Relaxed structures: TiO2

Biaxial strain was applied to TiO2 in the (001) plane. Positive strain is tensile. The atoms and the rest of the lattice relaxed, so that the only stress is the imposed one.

TiO2 (P42/mnm), +1.2% biaxial strain in the (001) plane, relaxed in PBEsol (VASP):
{"group": "P4_2/mnm", "cell": {"a": 4.649, "c": 2.921}, "sites": [["O", "4f", 0.195, 0.805, 0.5], ["Ti", "2a", 0, 0, 0]]}

TiO2 (P42/mnm), +1.2% biaxial strain in the (001) plane, relaxed in LDA (Quantum ESPRESSO):
{"group": "P4_2/mnm", "cell": {"a": 4.608, "c": 2.899}, "sites": [["O", "4f", 0.1956, 0.8044, 0.5], ["Ti", "2a", 0, 0, 0]]}

TiO2 (P42/mnm), +1.2% biaxial strain in the (001) plane, relaxed in r2SCAN (VASP):
{"group": "P4_2/mnm", "cell": {"a": 4.655, "c": 2.939}, "sites": [["O", "4f", 0.1948, 0.8052, 0.5], ["Ti", "2a", 0, 0, 0]]}

TiO2 (P42/mnm), +2.4% biaxial strain in the (001) plane, relaxed in PBEsol (VASP):
{"group": "P4_2/mnm", "cell": {"a": 4.705, "c": 2.902}, "sites": [["O", "4f", 0.1942, 0.8058, 0.5], ["Ti", "2a", 0, 0, 0]]}

TiO2 (P42/mnm), +2.4% biaxial strain in the (001) plane, relaxed in LDA (Quantum ESPRESSO):
{"group": "P4_2/mnm", "cell": {"a": 4.663, "c": 2.879}, "sites": [["O", "4f", 0.1949, 0.8051, 0.5], ["Ti", "2a", 0, 0, 0]]}

TiO2 (P42/mnm), +2.4% biaxial strain in the (001) plane, relaxed in r2SCAN (VASP):
{"group": "P4_2/mnm", "cell": {"a": 4.711, "c": 2.92}, "sites": [["O", "4f", 0.1939, 0.8061, 0.5], ["Ti", "2a", 0, 0, 0]]}

TiO2 (P42/mnm), +3.6% biaxial strain in the (001) plane, relaxed in PBEsol (VASP):
{"group": "P4_2/mnm", "cell": {"a": 4.76, "c": 2.885}, "sites": [["O", "4f", 0.1931, 0.8069, 0.5], ["Ti", "2a", 0, 0, 0]]}

TiO2 (P42/mnm), +3.6% biaxial strain in the (001) plane, relaxed in LDA (Quantum ESPRESSO):
{"group": "P4_2/mnm", "cell": {"a": 4.718, "c": 2.862}, "sites": [["O", "4f", 0.1939, 0.8061, 0.5], ["Ti", "2a", 0, 0, 0]]}

TiO2 (P42/mnm), +3.6% biaxial strain in the (001) plane, relaxed in r2SCAN (VASP):
{"group": "P4_2/mnm", "cell": {"a": 4.766, "c": 2.903}, "sites": [["O", "4f", 0.1928, 0.8072, 0.5], ["Ti", "2a", 0, 0, 0]]}

TiO2 (P42/mnm), +3.6% biaxial strain in the (001) plane, other dimensions held, relaxed in PBEsol (VASP):
{"group": "P4_2/mnm", "cell": {"a": 4.76, "c": 2.943}, "sites": [["O", "4f", 0.192, 0.808, 0.5], ["Ti", "2a", 0, 0, 0]]}

TiO2 (P42/mnm), +3.6% biaxial strain in the (001) plane, other dimensions held, relaxed in LDA (Quantum ESPRESSO):
{"group": "P4_2/mnm", "cell": {"a": 4.718, "c": 2.92}, "sites": [["O", "4f", 0.1928, 0.8072, 0.5], ["Ti", "2a", 0, 0, 0]]}

TiO2 (P42/mnm), +3.6% biaxial strain in the (001) plane, other dimensions held, relaxed in r2SCAN (VASP):
{"group": "P4_2/mnm", "cell": {"a": 4.766, "c": 2.96}, "sites": [["O", "4f", 0.1919, 0.8081, 0.5], ["Ti", "2a", 0, 0, 0]]}
